Relaxed structures: La2PdCu3

In La2PdCu3, every Pd atom was replaced by Zn or Ag. Each began in the structure of La2PdCu3, and the atoms and the lattice relaxed within its symmetry.

La2PdCu3 (Pmm2), relaxed in PBEsol:
{"group": "Pmm2", "cell": {"a": 3.802, "b": 4.267, "c": 7.524}, "sites": [["Cu", "1c", 0.5, 0, 0.6732], ["Cu", "1d", 0.5, 0.5, 0.1508], ["Cu", "1d", 0.5, 0.5, 0.8279], ["La", "1a", 0, 0, 0.9997], ["La", "1b", 0, 0.5, 0.4926], ["Pd", "1c", 0.5, 0, 0.3346]]}

La2ZnCu3 (Pmm2), relaxed in PBEsol:
{"group": "Pmm2", "cell": {"a": 3.745, "b": 4.35, "c": 7.478}, "sites": [["Cu", "1c", 0.5, 0, 0.6638], ["Cu", "1d", 0.5, 0.5, 0.1632], ["Cu", "1d", 0.5, 0.5, 0.8305], ["La", "1a", 0, 0, 0.9876], ["La", "1b", 0, 0.5, 0.5059], ["Zn", "1c", 0.5, 0, 0.3278]]}

La2AgCu3 (Pmm2), relaxed in PBEsol:
{"group": "Pmm2", "cell": {"a": 3.75, "b": 4.352, "c": 7.666}, "sites": [["Ag", "1c", 0.5, 0, 0.3317], ["Cu", "1c", 0.5, 0, 0.6732], ["Cu", "1d", 0.5, 0.5, 0.1488], ["Cu", "1d", 0.5, 0.5, 0.8282], ["La", "1a", 0, 0, 0.9871], ["La", "1b", 0, 0.5, 0.5098]]}
